Crystal record: AgInGa5 (P4/mmm)

The starting structure is a calculated one from the Alexandria database (agm003761273).

How was it computed?
r2SCAN: meta-GGA DFT (our DFT code), gave the structure
HSE06: hybrid DFT (our DFT code), relaxed for itself
PBEsol: plane-wave DFT (our DFT code), relaxed for itself
HSEsol+SOC: hybrid DFT (our DFT code), relaxed for itself

Computing times, on virtual CPUs of a shared AMD EPYC server
Method | k-points | One run
r2SCAN (our DFT code) | 9×9×4 | 42 s on 1 CPU
r2SCAN (VASP) | 9×9×4 | not given
PBEsol (our DFT code) | 9×9×4 | 35 s on 1 CPU
r2SCAN-L (VASP) | 9×9×4 | not given
r2SCAN+SOC (our DFT code) | 9×9×4 | 73 s on 1 CPU
HSE06 (our DFT code) | 7×7×3 | 54 s on 2 CPUs
HSEsol+SOC (our DFT code) | 7×7×3 | 2 min on 8 CPUs
One run is the wall time to compute the 7-atom cell from scratch, at fixed geometry with those k-points, plus any analysis of its bands, orbitals and charges, which differs between methods.

HSE06 tends to make a metal's bands too wide and its moments too large, so a GGA is often nearer to measurement. HSEsol+SOC tends to make a metal's bands too wide and its moments too large, so a GGA is often nearer to measurement. HSEsol is HSE06's screened hybrid on PBEsol in place of PBE. The density of states is a broadened average over interpolated bands, and can be 20% or more from the value at the Fermi level itself.

Where are the atoms?
The crystal is tetragonal (P4/mmm). Its primitive cell in POSCAR format:
AgInGa5
1.0
0 -2.8868 2.8868
0 2.8868 2.8868
-8.3052 0 0
Ga Ag In
5 1 1
Direct
0.5 0.5 0
0 0.5 0.2446
0 0.5 0.7554
0.5 0 0.2446
0.5 0 0.7554
0 0 0
0.5 0.5 0.5

What does the calculation predict?
Formation energy (eV/atom): r2SCAN gives 0.113, HSE06 gives 0.072, PBEsol gives 0.051
Volume per atom (Å³): r2SCAN gives 19.77, HSE06 gives 20.36, PBEsol gives 19.56, HSEsol+SOC gives 19.47
Bulk modulus (GPa): HSE06 gives 48
Density of states at E_F (states/eV per atom): r2SCAN gives 0.37, HSE06 gives 0.25, PBEsol gives 0.37, HSEsol+SOC gives 0.25
Highest phonon at Γ (cm⁻¹): HSE06 gives 156, PBEsol gives 164

It has no band gap in r2SCAN, and the states at the Fermi level are mainly Ga p and Ga s. It has none in HSE06 or HSEsol+SOC either.

What is known of its stability?
At 0 K, the machine-learned potential PET-OMat-S finds a vibration that is very soft or unstable. In r2SCAN it is unstable against its elements.